Relaxed structures: K2SiH6

Films of K2SiH6 with (11-20) faces were cut to different thicknesses. Each has the bulk's composition, and bare surfaces. Indices refer to the conventional cell of the ordered crystal (P-3m1). The in-plane lattice was held at the bulk's, and all atoms relaxed.

K2SiH6 (P-3m1), relaxed in HSE06:
{"group": "P-3m1", "cell": {"a": 5.358, "c": 4.563}, "sites": [["H", "6i", 0.1424, 0.2849, 0.2006], ["K", "2d", "1/3", "2/3", 0.7355], ["Si", "1a", 0, 0, 0]]}

The (11-20) surface of K2SiH6 (P-3m1), 5.3 Å film, relaxed in HSE06:
18
Lattice="4.5672 0 0 0 9.2806 0 0 0 17.9579" pbc="T T F"
H 0.959 4.036 6.763
H 3.608 5.244 6.763
K 1.317 1.788 7.686
K 3.25 7.493 7.686
Si 0 4.64 7.824
H 3.726 3.266 7.882
H 0.841 6.015 7.882
H 3.632 0.613 8.886
H 0.935 8.668 8.886
H 0.935 4.028 9.072
H 3.632 5.253 9.072
Si 0 0 10.134
H 0.841 1.374 10.076
H 3.726 7.906 10.076
K 3.25 2.852 10.272
K 1.317 6.428 10.272
H 3.608 0.604 11.195
H 0.959 8.677 11.195

The (11-20) surface of K2SiH6 (P-3m1), 5.3 Å film, relaxed in PBEsol:
18
Lattice="4.4054 0 0 0 9.1722 0 0 0 17.9579" pbc="T T F"
H 0.965 3.968 6.741
H 3.441 5.204 6.741
K 1.256 1.742 7.698
K 3.149 7.431 7.698
Si 0 4.586 7.802
H 3.548 3.206 7.869
H 0.857 5.966 7.869
H 3.475 0.628 8.894
H 0.93 8.545 8.894
H 0.93 3.959 9.064
H 3.475 5.214 9.064
H 0.857 1.38 10.089
H 3.548 7.792 10.089
Si 0 0 10.156
K 3.149 2.844 10.26
K 1.256 6.328 10.26
H 3.441 0.618 11.217
H 0.965 8.554 11.217

The (11-20) surface of K2SiH6 (P-3m1), 5.3 Å film, relaxed in r2SCAN:
18
Lattice="4.4721 0 0 0 9.244 0 0 0 17.9579" pbc="T T F"
H 0.955 4.01 6.747
H 3.517 5.234 6.747
K 1.298 1.764 7.689
K 3.174 7.48 7.689
Si 0 4.622 7.804
H 3.626 3.253 7.867
H 0.846 5.991 7.867
H 3.545 0.62 8.905
H 0.927 8.624 8.905
H 0.927 4.002 9.053
H 3.545 5.242 9.053
H 0.846 1.369 10.091
H 3.626 7.875 10.091
Si 0 0 10.154
K 3.174 2.858 10.269
K 1.298 6.386 10.269
H 3.517 0.612 11.211
H 0.955 8.632 11.211

The (11-20) surface of K2SiH6 (P-3m1), 7.9 Å film, relaxed in HSE06:
27
Lattice="4.5672 0 0 0 9.2806 0 0 0 20.6057" pbc="T T F"
H 0.956 4.02 6.555
H 3.611 5.261 6.555
Si 0 4.64 7.605
H 3.725 3.234 7.692
H 0.842 6.047 7.692
K 1.38 1.849 7.754
K 3.187 7.431 7.754
H 0.93 4.035 8.818
H 3.637 5.246 8.818
H 3.637 0.634 9.137
H 0.93 8.647 9.137
Si 0 0 10.303
H 0.884 1.329 10.303
K 3.43 3.176 10.303
K 1.137 6.105 10.303
H 3.683 7.952 10.303
H 3.637 0.634 11.469
H 0.93 8.647 11.469
H 0.93 4.035 11.788
H 3.637 5.246 11.788
K 1.38 1.849 12.851
H 3.725 3.234 12.914
H 0.842 6.047 12.914
K 3.187 7.431 12.851
Si 0 4.64 13.001
H 0.956 4.02 14.051
H 3.611 5.261 14.051

The (11-20) surface of K2SiH6 (P-3m1), 7.9 Å film, relaxed in PBEsol:
27
Lattice="4.4054 0 0 0 9.1722 0 0 0 20.6057" pbc="T T F"
H 0.96 3.949 6.575
H 3.445 5.223 6.575
Si 0 4.586 7.627
H 3.547 3.177 7.718
H 0.859 5.996 7.718
K 1.298 1.791 7.774
K 3.108 7.381 7.774
H 0.928 3.964 8.851
H 3.477 5.208 8.851
H 3.476 0.644 9.125
H 0.93 8.528 9.125
Si 0 0 10.303
H 0.896 1.334 10.303
K 3.277 3.14 10.303
K 1.128 6.032 10.303
H 3.51 7.838 10.303
H 3.476 0.644 11.481
H 0.93 8.528 11.481
H 0.928 3.964 11.754
H 3.477 5.208 11.754
K 1.298 1.791 12.832
K 3.108 7.381 12.832
H 3.547 3.177 12.887
H 0.859 5.996 12.887
Si 0 4.586 12.979
H 0.96 3.949 14.031
H 3.445 5.223 14.031

The (11-20) surface of K2SiH6 (P-3m1), 7.9 Å film, relaxed in r2SCAN:
27
Lattice="4.4721 0 0 0 9.244 0 0 0 20.6057" pbc="T T F"
H 0.951 3.993 6.565
H 3.521 5.251 6.565
Si 0 4.622 7.612
H 3.624 3.222 7.7
H 0.848 6.022 7.7
K 1.344 1.816 7.758
K 3.128 7.428 7.758
H 0.924 4.008 8.825
H 3.549 5.236 8.825
H 3.549 0.639 9.136
H 0.923 8.605 9.136
Si 0 0 10.303
H 0.887 1.323 10.303
K 3.317 3.163 10.303
K 1.155 6.081 10.303
H 3.585 7.921 10.303
H 3.549 0.639 11.47
H 0.923 8.605 11.47
H 0.924 4.008 11.781
H 3.549 5.236 11.781
K 1.344 1.816 12.848
K 3.128 7.428 12.848
H 3.624 3.222 12.906
H 0.848 6.022 12.906
Si 0 4.622 12.994
H 0.951 3.993 14.041
H 3.521 5.251 14.041

The (11-20) surface of K2SiH6 (P-3m1), 10.6 Å film, relaxed in HSE06:
36
Lattice="4.5672 0 0 0 9.2806 0 0 0 23.2535" pbc="T T F"
H 0.961 4.039 6.621
H 3.606 5.242 6.621
K 1.416 1.863 7.709
Si 0 4.64 7.678
K 3.152 7.418 7.709
H 3.741 3.237 7.762
H 0.826 6.043 7.762
H 0.939 4.036 8.895
H 3.628 5.245 8.895
H 3.644 0.639 8.975
H 0.923 8.641 8.975
Si 0 0 10.139
H 0.895 1.328 10.161
H 3.672 7.953 10.161
K 3.411 3.143 10.359
K 1.156 6.137 10.359
H 3.642 0.648 11.283
H 0.926 8.633 11.283
H 0.926 3.993 11.971
H 3.642 5.288 11.971
K 1.156 1.497 12.894
K 3.411 7.783 12.894
H 3.672 3.312 13.092
Si 0 4.64 13.114
H 0.895 5.968 13.092
H 0.923 4.001 14.278
H 3.644 5.28 14.278
H 3.628 0.605 14.358
H 0.939 8.676 14.358
H 0.826 1.403 15.491
K 3.152 2.778 15.544
K 1.416 6.503 15.544
H 3.741 7.878 15.491
Si 0 0 15.575
H 3.606 0.602 16.633
H 0.961 8.679 16.633

The (11-20) surface of K2SiH6 (P-3m1), 10.6 Å film, relaxed in PBEsol:
36
Lattice="4.4054 0 0 0 9.1722 0 0 0 23.2535" pbc="T T F"
H 0.965 3.966 6.645
H 3.441 5.206 6.645
K 1.32 1.8 7.743
Si 0 4.586 7.705
K 3.085 7.373 7.743
H 3.558 3.181 7.793
H 0.847 5.991 7.793
H 0.934 3.963 8.933
H 3.471 5.209 8.933
H 3.483 0.651 9
H 0.922 8.522 9
Si 0 0 10.179
H 0.906 1.335 10.195
H 3.5 7.837 10.195
K 3.264 3.103 10.361
K 1.141 6.07 10.361
H 3.477 0.656 11.33
H 0.929 8.516 11.33
H 0.929 3.93 11.924
H 3.477 5.242 11.924
K 1.141 1.483 12.893
K 3.264 7.689 12.893
H 3.5 3.251 13.058
Si 0 4.586 13.074
H 0.906 5.921 13.058
H 3.471 0.623 14.32
H 0.922 3.936 14.254
H 3.483 5.237 14.254
H 0.934 8.549 14.32
Si 0 0 15.549
H 0.847 1.405 15.46
K 3.085 2.786 15.51
K 1.32 6.386 15.51
H 3.558 7.767 15.46
H 3.441 0.62 16.608
H 0.965 8.552 16.608

The (11-20) surface of K2SiH6 (P-3m1), 10.6 Å film, relaxed in r2SCAN:
36
Lattice="4.4721 0 0 0 9.244 0 0 0 23.2535" pbc="T T F"
H 0.956 4.01 6.628
H 3.516 5.234 6.628
K 1.371 1.827 7.718
Si 0 4.622 7.682
K 3.101 7.417 7.718
H 3.637 3.226 7.767
H 0.835 6.018 7.767
H 0.93 4.008 8.899
H 3.542 5.236 8.899
H 3.556 0.644 8.997
H 0.916 8.6 8.997
Si 0 0 10.164
H 0.896 1.325 10.181
H 3.576 7.919 10.181
K 3.303 3.127 10.356
K 1.169 6.117 10.356
H 3.551 0.651 11.306
H 0.921 8.593 11.306
H 0.921 3.971 11.948
H 3.551 5.273 11.948
K 1.169 1.495 12.898
K 3.303 7.749 12.898
H 3.576 3.297 13.072
Si 0 4.622 13.089
H 0.896 5.947 13.072
H 0.916 3.978 14.257
H 3.556 5.266 14.257
H 3.542 0.614 14.354
H 0.93 8.63 14.354
H 0.835 1.396 15.487
K 3.101 2.795 15.536
K 1.371 6.449 15.536
H 3.637 7.848 15.487
Si 0 0 15.571
H 3.516 0.612 16.626
H 0.956 8.632 16.626
